Relaxed structures: TiP

One point defect at a time was put into TiP: P vacancy; Ti vacancy. The perfect cell has 32 atoms. Its lattice was held, and the atoms relaxed.

A neutral P vacancy in TiP (Fm-3m), 32-atom cell, relaxed in PBEsol:
{"group": "Im-3m", "cell": {"a": 9.862}, "sites": [["P", "6b", 0, 0, 0.5], ["P", "24h", 0, 0.248, 0.248], ["Ti", "8c", 0.25, 0.25, 0.25], ["Ti", "12d", 0, 0.25, 0.5], ["Ti", "12e", 0, 0, 0.2645]]}

A neutral Ti vacancy in TiP (Fm-3m), 32-atom cell, relaxed in PBEsol:
{"group": "Im-3m", "cell": {"a": 9.862}, "sites": [["P", "8c", 0.25, 0.25, 0.25], ["P", "12d", 0, 0.25, 0.5], ["P", "12e", 0, 0, 0.2407], ["Ti", "6b", 0, 0, 0.5], ["Ti", "24h", 0, 0.2499, 0.2499]]}
